Monoclinic Ti4Sb4Te3Se from first principles

This crystal was modelled from TiSbTe (Immm) by replacing 25% of the Te by Se in an ordered pattern.

Method
The geometry is from r2SCAN (VASP, 450 eV cutoff) under symmetry constraints. Values from PBEsol (VASP) and the machine-learned potential PET-MAD-S 1.6 follow a separate relaxation.

Computing times, on virtual CPUs of a shared Intel Xeon server
Method | k-points | One run
r2SCAN (VASP) | 6×6×6 | not given
r2SCAN (GPAW) | 6×6×6 | 10 min on 8 CPUs
PBEsol (VASP) | 6×6×6 | not given
SCAN+rVV10 (VASP) | 6×6×6 | not given
PET-MAD-S 1.6 | n/a | under 1 s on 1 CPU
One run is the wall time to compute the 12-atom cell from scratch, at fixed geometry with those k-points, plus any analysis of its bands, orbitals and charges, which differs between methods.

The density of states is a broadened average over interpolated bands, and can be 20% or more from the value at the Fermi level itself.

Structure
The crystal is monoclinic (C2). Its primitive cell in extended XYZ format, in Å:
12
Lattice="3.7342 5.6759 0 -3.737 5.6777 0 -1.8671 -2.838 6.4669" pbc="T T T"
Ti 0.059 5.686 4.766
Ti -0.06 -0.009 4.766
Ti 1.873 2.856 1.656
Ti -1.874 2.821 1.656
Sb -0.011 1.396 0.018
Sb -1.86 4.245 6.452
Sb 0.009 4.281 0.018
Sb -1.878 7.11 6.452
Se 1.866 5.676 2.827
Te -1.869 5.677 2.711
Te -0.001 2.838 3.742
Te -3.736 2.839 3.739

Properties
Method | Formation energy (eV/atom) | Volume per atom (Å³) | Bulk modulus (GPa) | Density of states within 0.4 eV of E_F (states/eV per atom)
r2SCAN | −0.618 | 22.86 | n/a | 0.27
PBEsol | −0.604 | 21.92 | n/a | 0.30
PET-MAD-S 1.6 | −0.627 | 23.01 | 73 | n/a

It has no band gap in r2SCAN, and the states at the Fermi level are mainly Ti d.

Stability
At 0 K, PET-MAD-S 1.6 finds no imaginary vibration in a supercell of 48 atoms. Its r2SCAN energy of mixing from TiSbTe and TiSbSe in the Immm structure is +11 meV/atom.